Relaxed structures: CaNbIr2Al

In CaNbIr2Al, one Al atom in 5 was replaced by Ge or Sn. All runs used one cell of 25 atoms, in which the atoms and the lattice relaxed.

Ge substituting for Al in CaNbIr2Al (I-4m2), 1 in 5, relaxed in r2SCAN (VASP):
{"group": "I-4", "cell": {"a": 9.308, "c": 11.122}, "sites": [["Al", "8g", 0.0988, 0.199, 0.2533], ["Ca", "2b", 0, 0, 0.5], ["Ca", "8g", 0.1007, 0.7006, 0.0021], ["Ge", "2d", 0, 0.5, 0.75], ["Ir", "4e", 0, 0, 0.1168], ["Ir", "8g", 0.0992, 0.6976, 0.6134], ["Ir", "8g", 0.1036, 0.7003, 0.3834], ["Nb", "2c", 0, 0.5, 0.25], ["Nb", "8g", 0.0991, 0.2026, 0.75]]}

Ge substituting for Al in CaNbIr2Al (I-4m2), 1 in 5, relaxed in PBEsol (VASP):
{"group": "I-4", "cell": {"a": 9.243, "c": 11.076}, "sites": [["Al", "8g", 0.099, 0.1989, 0.2532], ["Ca", "2b", 0, 0, 0.5], ["Ca", "8g", 0.1008, 0.7007, 0.0022], ["Ge", "2d", 0, 0.5, 0.75], ["Ir", "4e", 0, 0, 0.1161], ["Ir", "8g", 0.0989, 0.6973, 0.6129], ["Ir", "8g", 0.1035, 0.7002, 0.3839], ["Nb", "2c", 0, 0.5, 0.25], ["Nb", "8g", 0.0991, 0.2027, 0.7501]]}

Sn substituting for Al in CaNbIr2Al (I-4m2), 1 in 5, relaxed in r2SCAN (VASP):
{"group": "I-4", "cell": {"a": 9.382, "c": 11.121}, "sites": [["Al", "8g", 0.0993, 0.2012, 0.2486], ["Ca", "2b", 0, 0, 0.5], ["Ca", "8g", 0.099, 0.699, 0.001], ["Ir", "4e", 0, 0, 0.1154], ["Ir", "8g", 0.1, 0.7018, 0.3834], ["Ir", "8g", 0.1054, 0.7082, 0.6129], ["Nb", "2c", 0, 0.5, 0.25], ["Nb", "8g", 0.1002, 0.197, 0.7504], ["Sn", "2d", 0, 0.5, 0.75]]}

Sn substituting for Al in CaNbIr2Al (I-4m2), 1 in 5, relaxed in PBEsol (VASP):
{"group": "I-4", "cell": {"a": 9.314, "c": 11.078}, "sites": [["Al", "8g", 0.0994, 0.2012, 0.2481], ["Ca", "2b", 0, 0, 0.5], ["Ca", "8g", 0.0989, 0.6988, 0.0009], ["Ir", "4e", 0, 0, 0.1148], ["Ir", "8g", 0.0996, 0.7019, 0.384], ["Ir", "8g", 0.1053, 0.7082, 0.6125], ["Nb", "2c", 0, 0.5, 0.25], ["Nb", "8g", 0.1001, 0.1971, 0.7504], ["Sn", "2d", 0, 0.5, 0.75]]}
